Relaxed structures: Rh

Hydrostatic pressure was applied to Rh. The atoms and the lattice relaxed at each pressure.

Rh (Fm-3m), at 5 GPa, relaxed in PBEsol (Quantum ESPRESSO):
{"group": "Fm-3m", "cell": {"a": 3.763}, "sites": [["Rh", "4a", 0, 0, 0]]}

Rh (Fm-3m), at 10 GPa, relaxed in PBEsol (Quantum ESPRESSO):
{"group": "Fm-3m", "cell": {"a": 3.744}, "sites": [["Rh", "4a", 0, 0, 0]]}

Rh (Fm-3m), at 15 GPa, relaxed in PBEsol (Quantum ESPRESSO):
{"group": "Fm-3m", "cell": {"a": 3.727}, "sites": [["Rh", "4a", 0, 0, 0]]}

Rh (Fm-3m), at 20 GPa, relaxed in PBEsol (Quantum ESPRESSO):
{"group": "Fm-3m", "cell": {"a": 3.71}, "sites": [["Rh", "4a", 0, 0, 0]]}

Rh (Fm-3m), at 20 GPa, relaxed in LDA (VASP):
{"group": "Fm-3m", "cell": {"a": 3.687}, "sites": [["Rh", "4a", 0, 0, 0]]}

Rh (Fm-3m), at 20 GPa, relaxed in r2SCAN (VASP):
{"group": "Fm-3m", "cell": {"a": 3.729}, "sites": [["Rh", "4a", 0, 0, 0]]}
